Relaxed structures: CoSi2

One point defect at a time was put into CoSi2: Si vacancy; Co-on-Si antisite. The perfect cell has 24 atoms. Its lattice was held, and the atoms relaxed.

A neutral Co-on-Si antisite in CoSi2 (Fm-3m), 24-atom cell, spin-polarized, relaxed in PBE:
{"group": "F-43m", "cell": {"a": 10.72}, "sites": [["Co", "4d", 0.25, 0.25, 0.75], ["Co", "16e", 0.1246, 0.1246, 0.1246], ["Co", "16e", 0.1256, 0.1256, 0.6256], ["Si", "4a", 0, 0, 0], ["Si", "4b", 0, 0, 0.5], ["Si", "4c", 0.25, 0.25, 0.25], ["Si", "24f", 0, 0, 0.2512], ["Si", "24g", 0.0007, 0.25, 0.75]]}
